Computed properties of CoCu (P4/nmm)

This crystal was modelled from TiCu (P4/nmm) by replacing Ti by Co.

How was it computed?
The geometry is from PBEsol (VASP, 500 eV cutoff) under symmetry constraints. Values from the machine-learned potential PET-OMat-S follow a separate relaxation.

Computing times, on virtual CPUs of a shared server
Method | k-points | One run
PBEsol (VASP) | 11×11×6 | 1.9 min on 1 CPU
SCAN (VASP) | 11×11×6 | 7.8 min on 1 CPU
PET-OMat-S | n/a | under 1 s on 1 CPU
One run is the wall time to compute the 4-atom cell from scratch, at fixed geometry with those k-points, plus any analysis of its bands, orbitals and charges, which differs between methods.

The cell's proportions changed by 48% as it relaxed. The plasma energy is the unscreened one, from the bands' slopes on the Fermi surface, which was sampled on a fine grid of its own, and not on the k-mesh. It is not the plasmon's energy, which is shifted by transitions between bands. Among metals that have been measured, Drude fits to optical data mostly come within 10% of such values for simple and noble metals. They are up to about 40% lower for transition metals and their compounds, and lower still for strongly correlated ones. The mean over directions is a root mean square. Bulk CoCu was computed with parallel spins. At its relaxed geometry under PBEsol, the lower of two antiparallel starts ends within 15 meV per magnetic atom, so the true order is left open.

Where are the atoms?
The crystal is tetragonal (P4/nmm). Its primitive cell in JSON:
{"lattice_angstrom": [[2.4919, 0.0, 0.0], [0.0, 2.4919, 0.0], [0.0, 0.0, 6.994]], "species": ["Co", "Co", "Cu", "Cu"], "fractional": [[0.0, 0.5, 0.3871], [0.5, 0.0, 0.6129], [0.0, 0.5, 0.8704], [0.5, 0.0, 0.1296]]}

What does the calculation predict?
Formation energy (eV/atom): PBEsol gives 0.094, PET-OMat-S gives 0.081
Spin moment per atom (μB): PBEsol gives 0.72
Volume per atom (Å³): PBEsol gives 10.86, PET-OMat-S gives 11.34
Drude plasma energy (mean over directions), in eV: PBEsol gives 6.33

It has no band gap in PBEsol, and the states at the Fermi level are mainly Co d.

What is known of its stability?
At 0 K, PBEsol finds no imaginary vibration at the zone centre. In PBEsol it is unstable against its elements.